W2Zr2SeTe7 (Pm)

W2Zr2SeTe7 was modelled from W2Mo2SeTe7 (Pm; itself made from MoTe2 by substitution) by replacing Mo by Zr.

The geometry is from rev-vdW-DF2 (VASP, 450 eV cutoff) under symmetry constraints.

Computing times, on virtual CPUs of a shared server
Method | k-points | One run
rev-vdW-DF2 (VASP) | 6×10×3 | 3.2 min on 16 CPUs
One run is the wall time to compute the 12-atom cell from scratch, at fixed geometry with those k-points, plus any analysis of its bands, orbitals and charges, which differs between methods.

The density of states is a broadened average over interpolated bands, and can be 20% or more from the value at the Fermi level itself.

Property | rev-vdW-DF2
Formation energy (eV/atom) | −0.418
Volume per atom (Å³) | 26.94
Density of states within 0.4 eV of E_F (states/eV per atom) | 0.64

It has no band gap in rev-vdW-DF2, and the states at the Fermi level are mainly W d, Te p and Zr d.

The crystal is monoclinic (Pm). Its primitive cell in POSCAR format:
W2Zr2SeTe7
1.0
0 6.3825 -0.0605
-3.6539 0 0
0 -0.1193 13.8606
Se Zr Te W
1 2 7 2
Direct
0.1521 0 0.6222
0.6895 0.5 0.2521
0.3047 0.5 0.7421
0.8487 0 0.3936
0.6788 0.5 0.8713
0.6751 0.5 0.6188
0.8368 0 0.1102
0.3274 0.5 0.3791
0.1629 0 0.8885
0.3196 0.5 0.1248
0.8524 0 0.7459
0.152 0 0.2513